Relaxed structures: HfTiBi

Films of HfTiBi were cut with (001), (010) or (100) faces. Each has the bulk's composition, and bare surfaces. Indices refer to the conventional cell of the ordered crystal (Pnma). The in-plane lattice was held at the bulk's, and all atoms relaxed.

The (001) surface of HfTiBi (Pnma), 9.1 Å film, relaxed in r2SCAN:
12
Lattice="7.2911 0 0 0 3.8535 0 0 0 20.2716" pbc="T T F"
Bi 5.547 0.963 6.217
Hf 3.314 2.89 6.796
Ti 0.958 0.963 7.308
Ti 6.312 2.89 8.229
Hf 4.029 0.963 9.129
Bi 1.713 2.89 9.3
Bi 5.359 2.89 10.972
Hf 0.383 0.963 11.142
Ti 2.666 2.89 12.043
Ti 4.604 0.963 12.963
Hf 6.96 2.89 13.475
Bi 1.902 0.963 14.054

The (001) surface of HfTiBi (Pnma), 9.1 Å film, relaxed in PBEsol:
12
Lattice="7.2513 0 0 0 3.8103 0 0 0 20.2716" pbc="T T F"
Bi 5.514 0.953 6.226
Hf 3.266 2.858 6.812
Ti 0.953 0.953 7.343
Ti 6.296 2.858 8.238
Hf 4.015 0.953 9.107
Bi 1.711 2.858 9.323
Bi 5.337 2.858 10.948
Hf 0.389 0.953 11.164
Ti 2.671 2.858 12.033
Ti 4.578 0.953 12.928
Hf 6.891 2.858 13.459
Bi 1.888 0.953 14.045

The (010) surface of HfTiBi (Pnma), 7.6 Å film, relaxed in r2SCAN:
24
Lattice="9.1252 0 0 0 7.2911 0 0 0 18.7163" pbc="T T F"
Bi 1.364 1.857 6.118
Bi 3.199 5.502 6.118
Ti 4.116 0.898 6.59
Ti 0.446 4.544 6.59
Hf 7.882 0.482 6.73
Hf 5.805 4.128 6.73
Hf 3.144 3.282 8.24
Hf 1.419 6.928 8.24
Ti 8.628 2.691 8.393
Ti 5.06 6.337 8.393
Bi 5.94 1.806 8.49
Bi 7.748 5.451 8.49
Bi 1.377 1.84 10.226
Bi 3.185 5.485 10.226
Ti 4.065 0.954 10.324
Ti 0.498 4.6 10.324
Hf 7.706 0.363 10.476
Hf 5.982 4.009 10.476
Hf 3.32 3.163 11.986
Hf 1.243 6.809 11.986
Ti 8.679 2.747 12.126
Ti 5.009 6.393 12.126
Bi 5.926 1.789 12.599
Bi 7.762 5.434 12.599

The (010) surface of HfTiBi (Pnma), 7.6 Å film, relaxed in PBEsol:
24
Lattice="9.0553 0 0 0 7.2513 0 0 0 18.7163" pbc="T T F"
Bi 1.352 1.852 6.144
Bi 3.176 5.478 6.144
Ti 4.067 0.903 6.635
Ti 0.46 4.529 6.635
Hf 7.817 0.484 6.756
Hf 5.766 4.11 6.756
Hf 3.098 3.272 8.245
Hf 1.429 6.897 8.245
Ti 8.551 2.674 8.408
Ti 5.032 6.3 8.408
Bi 5.885 1.801 8.498
Bi 7.698 5.427 8.498
Bi 1.357 1.824 10.219
Bi 3.17 5.45 10.219
Ti 4.023 0.952 10.308
Ti 0.504 4.577 10.308
Hf 7.626 0.354 10.472
Hf 5.957 3.98 10.472
Hf 3.289 3.141 11.96
Hf 1.239 6.767 11.96
Ti 8.595 2.723 12.081
Ti 4.988 6.348 12.081
Bi 5.88 1.774 12.572
Bi 7.703 5.399 12.572

The (100) surface of HfTiBi (Pnma), 10.9 Å film, relaxed in r2SCAN:
18
Lattice="3.8535 0 0 0 9.1252 0 0 0 23.0527" pbc="T T F"
Hf 0.963 7.809 6.841
Ti 0.963 3.998 7.293
Bi 0.963 1.379 7.64
Bi 2.89 5.858 7.735
Ti 2.89 8.602 8.763
Hf 2.89 3.126 9.347
Hf 0.963 5.973 10.095
Ti 0.963 0.592 10.578
Bi 2.89 7.839 11.462
Bi 0.963 3.276 11.591
Ti 2.89 5.155 12.475
Hf 2.89 1.41 12.958
Hf 0.963 7.688 13.706
Ti 0.963 4.04 14.289
Bi 0.963 1.296 15.318
Bi 2.89 5.942 15.413
Ti 2.89 8.561 15.759
Hf 2.89 3.246 16.211

The (100) surface of HfTiBi (Pnma), 10.9 Å film, relaxed in PBEsol:
18
Lattice="3.8103 0 0 0 9.0553 0 0 0 23.0527" pbc="T T F"
Hf 0.953 7.451 6.924
Ti 0.953 3.876 7.282
Bi 0.953 1.183 7.4
Bi 2.858 5.628 8.113
Ti 2.858 8.479 8.805
Hf 2.858 2.806 9.223
Hf 0.953 6.411 10.272
Ti 0.953 0.827 10.459
Bi 0.953 3.641 11.376
Bi 2.858 8.169 11.677
Ti 2.858 5.355 12.594
Hf 2.858 1.883 12.78
Hf 0.953 7.334 13.829
Ti 0.953 3.952 14.248
Bi 0.953 1.1 14.94
Bi 2.858 5.711 15.653
Ti 2.858 8.404 15.771
Hf 2.858 2.923 16.128
